Tetragonal LiO4Cl from first principles

This crystal was built from CsO4Cl (P42/nmc) by replacing Cs by Li.

PBEsol: plane-wave DFT (VASP), gave the structure
PBE0@PBE: hybrid DFT (GPAW), at the PBEsol geometry
MACE-MPA-0: machine-learned potential, relaxed for itself
r2SCAN+D4: meta-GGA DFT (VASP), at the PBEsol geometry

Computing times, on virtual CPUs of a shared Intel Xeon server
Method | k-points | One run
PBEsol (VASP) | 6×6×4 | not given
r2SCAN+D4 (VASP) | 6×6×4 | not given
PBE0@PBE (GPAW) | 4×4×3 | 5 min on 4 CPUs
MACE-MPA-0 | n/a | under 1 s on 1 CPU
One run is the wall time to compute the 12-atom cell from scratch, at fixed geometry with those k-points, plus any analysis of its bands, orbitals and charges, which differs between methods.

The cell's proportions changed by 57% as it relaxed. A machine-learned potential finds that this structure, once disturbed, distorts and gains at least 39 meV per atom. Relaxed with PBEsol (Quantum ESPRESSO) in place of PBEsol (VASP), this cell has proportions that differ by 2%, so its geometry is uncertain.

The crystal is tetragonal (P42/nmc). Its primitive cell in fractional coordinates:
a, b, c = 5.794, 5.794, 5.141 Å; α, β, γ = 90°, 90°, 90°
O 0.2018 0 0.1698
O 0.7982 0 0.1698
O 0 0.7982 0.8302
O 0 0.2018 0.8302
O 0.5 0.2982 0.6698
O 0.7018 0.5 0.3302
O 0.2982 0.5 0.3302
O 0.5 0.7018 0.6698
Cl 0 0 0
Cl 0.5 0.5 0.5
Li 0 0 0.5
Li 0.5 0.5 0

Li has 2 Cl at 2.57 and 4 O at 2.06 Å.

Band gap (eV): PBEsol gives 5.51, PBE0@PBE gives 8.37, r2SCAN+D4 gives 6.22
Formation energy (eV/atom): PBEsol gives −0.616, MACE-MPA-0 gives −0.690
Volume per atom (Å³): PBEsol gives 14.38, MACE-MPA-0 gives 15.62
Mean static permittivity: PBEsol gives 5.6
Harmonic-mean electron mass (m_e): PBEsol gives 0.715
Harmonic-mean hole mass (m_e): PBEsol gives 2.59

In PBEsol the gap is direct; the valence edge is mainly O p. In Quantum ESPRESSO, PBEsol gives a volume per atom of 14.97 Å³ and a harmonic-mean hole mass of 2.84 m_e.

At 0 K, PBEsol finds it unstable, with imaginary vibration at the zone centre (down to 60i cm⁻¹).